Relaxed structures: MgCu3Ga2

Films of MgCu3Ga2 with (10-10) faces were cut to different thicknesses. Each has the bulk's composition, and bare surfaces. The in-plane lattice was held at the bulk's, and all atoms relaxed.

MgCu3Ga2 (P63/mmc), relaxed in PBEsol:
{"group": "P6_3/mmc", "cell": {"a": 4.152, "c": 11.234}, "sites": [["Cu", "2a", 0, 0, 0], ["Cu", "4f", "1/3", "2/3", 0.1332], ["Ga", "4f", "1/3", "2/3", 0.5959], ["Mg", "2b", 0, 0, 0.25]]}

The (10-10) surface of MgCu3Ga2 (P63/mmc), 3.6 Å film, relaxed in r2SCAN:
12
Lattice="4.1572 0 0 0 11.3346 0 0 0 15.3972" pbc="T T F"
Ga 0 6.395 6.05
Ga 0 10.607 6.05
Mg 2.079 8.501 7.02
Cu 0 1.574 7.139
Cu 0 4.093 7.139
Cu 2.079 0 7.699
Cu 2.079 5.667 7.699
Cu 0 7.242 8.258
Cu 0 9.76 8.258
Mg 2.079 2.834 8.377
Ga 0 0.727 9.347
Ga 0 4.94 9.347

The (10-10) surface of MgCu3Ga2 (P63/mmc), 3.6 Å film, relaxed in PBEsol:
12
Lattice="4.1521 0 0 0 11.2344 0 0 0 15.3972" pbc="T T F"
Ga 0 6.376 6.063
Ga 0 10.476 6.063
Cu 0 1.553 7.099
Cu 0 4.064 7.099
Mg 2.076 8.426 7.075
Cu 2.076 0 7.699
Cu 2.076 5.617 7.699
Mg 2.076 2.809 8.322
Cu 0 7.17 8.298
Cu 0 9.682 8.298
Ga 0 0.759 9.334
Ga 0 4.858 9.334

The (10-10) surface of MgCu3Ga2 (P63/mmc), 7.2 Å film, relaxed in r2SCAN:
24
Lattice="4.1572 0 0 0 11.3346 0 0 0 18.993" pbc="T T F"
Cu 0 1.584 6.581
Cu 0 4.083 6.581
Ga 0 6.511 6.561
Ga 0 10.491 6.561
Mg 2.079 2.834 7.615
Mg 2.079 8.501 7.587
Cu 2.079 0.026 7.673
Cu 2.079 5.641 7.673
Ga 0 1.011 8.94
Ga 0 4.657 8.94
Cu 0 7.261 8.912
Cu 0 9.741 8.912
Cu 2.079 1.593 10.081
Cu 2.079 4.074 10.081
Ga 2.079 6.678 10.053
Ga 2.079 10.324 10.053
Cu 0 5.693 11.32
Cu 0 11.308 11.32
Mg 0 2.834 11.406
Mg 0 8.501 11.378
Ga 2.079 0.844 12.432
Ga 2.079 4.823 12.432
Cu 2.079 7.252 12.412
Cu 2.079 9.75 12.412

The (10-10) surface of MgCu3Ga2 (P63/mmc), 7.2 Å film, relaxed in PBEsol:
24
Lattice="4.1521 0 0 0 11.2344 0 0 0 18.993" pbc="T T F"
Ga 0 6.513 6.505
Ga 0 10.339 6.505
Cu 0 1.543 6.595
Cu 0 4.074 6.595
Mg 2.076 8.426 7.522
Mg 2.076 2.809 7.606
Cu 2.076 0.022 7.664
Cu 2.076 5.596 7.664
Cu 0 7.184 8.893
Cu 0 9.667 8.893
Ga 0 1.023 8.951
Ga 0 4.594 8.951
Ga 2.076 6.64 10.042
Ga 2.076 10.211 10.042
Cu 2.076 1.567 10.1
Cu 2.076 4.05 10.1
Cu 0 5.639 11.329
Cu 0 11.213 11.329
Mg 0 8.426 11.387
Mg 0 2.809 11.471
Cu 2.076 7.161 12.398
Cu 2.076 9.691 12.398
Ga 2.076 0.896 12.488
Ga 2.076 4.721 12.488

The (10-10) surface of MgCu3Ga2 (P63/mmc), 10.8 Å film, relaxed in r2SCAN:
36
Lattice="4.1572 0 0 0 11.3346 0 0 0 22.5887" pbc="T T F"
Ga 0 6.511 6.397
Ga 0 10.491 6.397
Cu 0 1.583 6.594
Cu 0 4.085 6.594
Mg 2.079 8.501 7.408
Mg 2.079 2.834 7.684
Cu 2.079 5.671 7.687
Cu 2.079 11.331 7.687
Cu 0 7.257 8.812
Cu 0 9.745 8.812
Ga 0 0.95 8.922
Ga 0 4.717 8.922
Ga 2.079 6.792 10.023
Ga 2.079 10.21 10.023
Cu 2.079 1.496 10.124
Cu 2.079 4.171 10.124
Cu 0 0 11.294
Mg 0 2.834 11.273
Cu 0 5.667 11.294
Mg 0 8.501 11.316
Cu 2.079 7.164 12.465
Cu 2.079 9.838 12.465
Ga 2.079 1.124 12.565
Ga 2.079 4.543 12.565
Ga 0 6.618 13.667
Ga 0 10.384 13.667
Cu 0 1.59 13.776
Cu 0 4.077 13.776
Cu 2.079 0.004 14.901
Cu 2.079 5.663 14.901
Mg 2.079 8.501 14.904
Mg 2.079 2.834 15.181
Cu 0 7.25 15.995
Cu 0 9.752 15.995
Ga 0 0.844 16.192
Ga 0 4.823 16.192

The (10-10) surface of MgCu3Ga2 (P63/mmc), 10.8 Å film, relaxed in PBEsol:
36
Lattice="4.1521 0 0 0 11.2344 0 0 0 22.5887" pbc="T T F"
Ga 0 6.478 6.402
Ga 0 10.373 6.402
Cu 0 1.559 6.591
Cu 0 4.058 6.591
Mg 2.076 8.426 7.435
Cu 2.076 0.001 7.703
Mg 2.076 2.809 7.66
Cu 2.076 5.616 7.703
Cu 0 7.184 8.828
Cu 0 9.667 8.828
Ga 0 0.966 8.923
Ga 0 4.651 8.923
Ga 2.076 6.732 10.038
Ga 2.076 10.12 10.038
Cu 2.076 1.495 10.115
Cu 2.076 4.122 10.115
Cu 0 0 11.294
Mg 0 2.809 11.277
Cu 0 5.617 11.294
Mg 0 8.426 11.312
Cu 2.076 7.112 12.474
Cu 2.076 9.739 12.474
Ga 2.076 1.114 12.55
Ga 2.076 4.503 12.55
Ga 0 6.583 13.665
Ga 0 10.268 13.665
Cu 0 1.567 13.761
Cu 0 4.05 13.761
Cu 2.076 5.619 14.886
Mg 2.076 8.426 14.929
Cu 2.076 11.233 14.886
Mg 2.076 2.809 15.154
Cu 0 7.176 15.998
Cu 0 9.675 15.998
Ga 0 0.861 16.187
Ga 0 4.756 16.187
